Relaxed structures: IrB

In IrB, one B atom in 16 was replaced by O or Al. All runs used one cell of 32 atoms, in which the atoms and the lattice relaxed.

O substituting for B in IrB (P63/mmc), 1 in 16, relaxed in r2SCAN (VASP):
32
Lattice="7.0358 0.0207 -0.0567 -3.5 6.0622 0 -0.0654 -0.0378 8.0384" pbc="T T T"
Ir 3.478 2.008 0.912
Ir 1.77 5.063 0.909
Ir -0.043 2.077 1.062
Ir -1.723 4.986 1.062
B 1.732 3.015 1.92
B 5.24 3.025 1.921
B -0.023 6.055 1.92
B 3.465 6.042 2.166
Ir 1.701 0.982 2.934
Ir 5.236 1.001 2.895
Ir -0.012 4.034 2.932
Ir 3.485 4.034 2.895
B 3.464 0.015 3.929
B -1.75 3.031 3.942
B 1.746 2.993 3.929
B 3.484 6.053 4.246
Ir 3.529 2.037 4.781
Ir -0.047 2.008 4.926
Ir -1.785 5.017 4.926
Ir 1.705 5.025 4.922
B -1.784 3.011 5.939
B 1.716 3.035 5.859
B -0.013 6.031 5.859
Ir 1.951 1.126 6.683
Ir 5.065 1.038 6.899
Ir 3.432 3.868 6.899
Ir -0.094 3.987 7.023
B 3.055 5.805 7.346
B 5.214 3.01 7.931
O 0.616 0.356 7.962
B 1.671 3.019 7.981
B -0.05 5.999 7.981

O substituting for B in IrB (P63/mmc), 1 in 16, relaxed in PBEsol (VASP):
32
Lattice="7.0269 0.0137 -0.0612 -3.5016 6.065 0 -0.0714 -0.0412 7.9261" pbc="T T T"
Ir 3.468 2.002 0.906
Ir 1.767 5.063 0.896
Ir -0.056 2.063 1.042
Ir -1.743 4.985 1.042
B 1.721 3.013 1.89
B 5.223 3.016 1.892
B -0.032 6.049 1.89
B 3.455 6.038 2.101
Ir 1.694 0.978 2.897
Ir 5.227 0.993 2.856
Ir -0.019 4.032 2.893
Ir 3.473 4.03 2.856
B 3.459 0.007 3.87
B -1.754 3.031 3.888
B 1.736 2.992 3.87
B 3.476 6.05 4.17
Ir 3.521 2.033 4.715
Ir -0.051 2.006 4.862
Ir -1.79 5.018 4.862
Ir 1.703 5.027 4.86
B 1.701 3.04 5.785
B -0.019 6.018 5.785
B -1.785 3.013 5.852
Ir 1.943 1.121 6.587
Ir 5.055 1.043 6.808
Ir 3.431 3.856 6.808
Ir -0.096 3.988 6.917
B 3.034 5.795 7.205
O 0.611 0.353 7.847
B 5.204 3.004 7.822
B 1.657 3.004 7.862
B -0.071 5.998 7.862

Al substituting for B in IrB (P63/mmc), 1 in 16, relaxed in r2SCAN (VASP):
{"group": "P-3m1", "cell": {"a": 7.017, "c": 8.087}, "sites": [["Al", "1a", 0, 0, 0], ["B", "1b", 0, 0, 0.5], ["B", "2c", 0, 0, 0.2689], ["B", "3e", 0, 0.5, 0], ["B", "3f", 0, 0.5, 0.5], ["B", "6i", 0.003, 0.5015, 0.7479], ["Ir", "2d", "1/3", "2/3", 0.3873], ["Ir", "2d", "1/3", "2/3", 0.876], ["Ir", "6i", 0.1666, 0.3332, 0.6264], ["Ir", "6i", 0.1751, 0.3502, 0.1318]]}

Al substituting for B in IrB (P63/mmc), 1 in 16, relaxed in PBEsol (VASP):
{"group": "P-3m1", "cell": {"a": 7.013, "c": 7.99}, "sites": [["Al", "1a", 0, 0, 0], ["B", "1b", 0, 0, 0.5], ["B", "2c", 0, 0, 0.2697], ["B", "3e", 0, 0.5, 0], ["B", "3f", 0, 0.5, 0.5], ["B", "6i", 0.0029, 0.5014, 0.7477], ["Ir", "2d", "1/3", "2/3", 0.3871], ["Ir", "2d", "1/3", "2/3", 0.876], ["Ir", "6i", 0.1668, 0.3335, 0.6263], ["Ir", "6i", 0.1753, 0.3505, 0.1322]]}
